Relaxed structures: NiSb

A uniaxial stress strained NiSb along [0001]. Positive strain is tensile. The atoms and the rest of the lattice relaxed, so that the only stress is the imposed one.

NiSb (P63/mmc), -3% uniaxial strain along [0001], relaxed in PBEsol (our DFT code):
{"group": "P6_3/mmc", "cell": {"a": 3.953, "c": 4.92}, "sites": [["Ni", "2a", 0, 0, 0], ["Sb", "2c", "1/3", "2/3", 0.25]]}

NiSb (P63/mmc), -3% uniaxial strain along [0001], relaxed in LDA (GPAW):
{"group": "P6_3/mmc", "cell": {"a": 3.908, "c": 4.869}, "sites": [["Ni", "2a", 0, 0, 0], ["Sb", "2c", "1/3", "2/3", 0.25]]}

NiSb (P63/mmc), -1.5% uniaxial strain along [0001], relaxed in PBEsol (our DFT code):
{"group": "P6_3/mmc", "cell": {"a": 3.934, "c": 4.996}, "sites": [["Ni", "2a", 0, 0, 0], ["Sb", "2c", "1/3", "2/3", 0.25]]}

NiSb (P63/mmc), -1.5% uniaxial strain along [0001], relaxed in LDA (GPAW):
{"group": "P6_3/mmc", "cell": {"a": 3.889, "c": 4.945}, "sites": [["Ni", "2a", 0, 0, 0], ["Sb", "2c", "1/3", "2/3", 0.25]]}

NiSb (P63/mmc), +1.5% uniaxial strain along [0001], relaxed in PBEsol (our DFT code):
{"group": "P6_3/mmc", "cell": {"a": 3.898, "c": 5.148}, "sites": [["Ni", "2a", 0, 0, 0], ["Sb", "2c", "1/3", "2/3", 0.25]]}

NiSb (P63/mmc), +1.5% uniaxial strain along [0001], relaxed in LDA (GPAW):
{"group": "P6_3/mmc", "cell": {"a": 3.854, "c": 5.095}, "sites": [["Ni", "2a", 0, 0, 0], ["Sb", "2c", "1/3", "2/3", 0.25]]}

NiSb (P63/mmc), +3% uniaxial strain along [0001], relaxed in PBEsol (our DFT code):
{"group": "P6_3/mmc", "cell": {"a": 3.882, "c": 5.224}, "sites": [["Ni", "2a", 0, 0, 0], ["Sb", "2c", "1/3", "2/3", 0.25]]}

NiSb (P63/mmc), +3% uniaxial strain along [0001], relaxed in LDA (GPAW):
{"group": "P6_3/mmc", "cell": {"a": 3.837, "c": 5.171}, "sites": [["Ni", "2a", 0, 0, 0], ["Sb", "2c", "1/3", "2/3", 0.25]]}

NiSb (P63/mmc), +3% uniaxial strain along [0001], relaxed in r2SCAN (our DFT code):
{"group": "P6_3/mmc", "cell": {"a": 3.898, "c": 5.275}, "sites": [["Ni", "2a", 0, 0, 0], ["Sb", "2c", "1/3", "2/3", 0.25]]}

NiSb (P63/mmc), +3% uniaxial strain along [0001], other dimensions held, relaxed in PBEsol (our DFT code):
{"group": "P6_3/mmc", "cell": {"a": 3.915, "c": 5.224}, "sites": [["Ni", "2a", 0, 0, 0], ["Sb", "2c", "1/3", "2/3", 0.25]]}

NiSb (P63/mmc), +3% uniaxial strain along [0001], other dimensions held, relaxed in LDA (GPAW):
{"group": "P6_3/mmc", "cell": {"a": 3.871, "c": 5.171}, "sites": [["Ni", "2a", 0, 0, 0], ["Sb", "2c", "1/3", "2/3", 0.25]]}
